Orthorhombic Mn4SSe3 from first principles

This crystal was built from Zn4SSe3 (Amm2; itself made from ZnSe by substitution) by replacing Zn by Mn.

How was it computed?
The geometry is from r2SCAN (VASP, 500 eV cutoff) under symmetry constraints. Single-point runs followed with the hybrid HSE06 (VASP). Values from PBEsol (VASP) follow a separate relaxation.

Computing times, on virtual CPUs of a shared Intel Xeon server
Method | k-points | One run
r2SCAN (VASP) | 10×6×6 | not given
r2SCAN (GPAW) | 10×6×6 | 10 min on 8 CPUs
PBEsol (VASP) | 10×6×6 | not given
HSE06 (VASP) | 6×4×4 | not given
PBEsol+DMFT (w2dynamics) | 8×6×6 | not given
One run is the wall time to compute the 8-atom cell from scratch, at fixed geometry with those k-points, plus any analysis of its bands, orbitals and charges, which differs between methods. DMFT's k-points and times are for primitive cells, which can have fewer atoms, and one run covers its bands and all the iterations of its loop.

The formation energy's elemental references include antiferromagnetic fcc Mn and the S8 molecule. Bulk Mn4SSe3 was computed with parallel spins. At its relaxed geometry under PBEsol, the lower of two antiparallel starts ends about 290 meV per magnetic atom lower, so the moment, gap and stability given are not the ground state's.

Where are the atoms?
The crystal is orthorhombic (Amm2). Its primitive cell in extended XYZ format, in Å:
8
Lattice="0 0 4.1329 4.1426 5.8562 0 -4.1426 5.8562 0" pbc="T T T"
S 0 1.454 0
Mn 2 2.885 0
Mn 0 5.849 2.066
Mn 0 0.084 2.066
Mn -2 2.885 0
Se 2.087 4.393 2.066
Se 0 7.338 0
Se -2.087 4.393 2.066

What does the calculation predict?
Band gap (eV): r2SCAN gives 0.71, HSE06 gives 1.68, PBEsol gives 0.00
Formation energy (eV/atom): r2SCAN gives −0.923, PBEsol gives −0.216
Spin moment per atom (μB): r2SCAN gives 2.50, HSE06 gives 2.50, PBEsol gives 2.41
Volume per atom (Å³): r2SCAN gives 25.07, PBEsol gives 23.51

In r2SCAN the valence edge is mainly Se p and Mn d; the conduction edge is mainly Mn d. Dynamical mean-field theory (PBEsol+DMFT in w2dynamics; U = 6 eV and J = 0.76 eV on Mn d; a static U of 3 eV on S p and 3 eV on Se p) describes the paramagnet at 600 K. Such results depend on U and J, and a gap is typically 0.6 eV off. The paramagnet is an insulator, whose gap is set by a wide band with few states. It has a gap of about 2.4 eV and unscreened d moments of up to 4.8 μB.

What is known of its stability?
At 0 K, the machine-learned potential PET-OMat-S finds no imaginary vibration in a supercell of 16 atoms.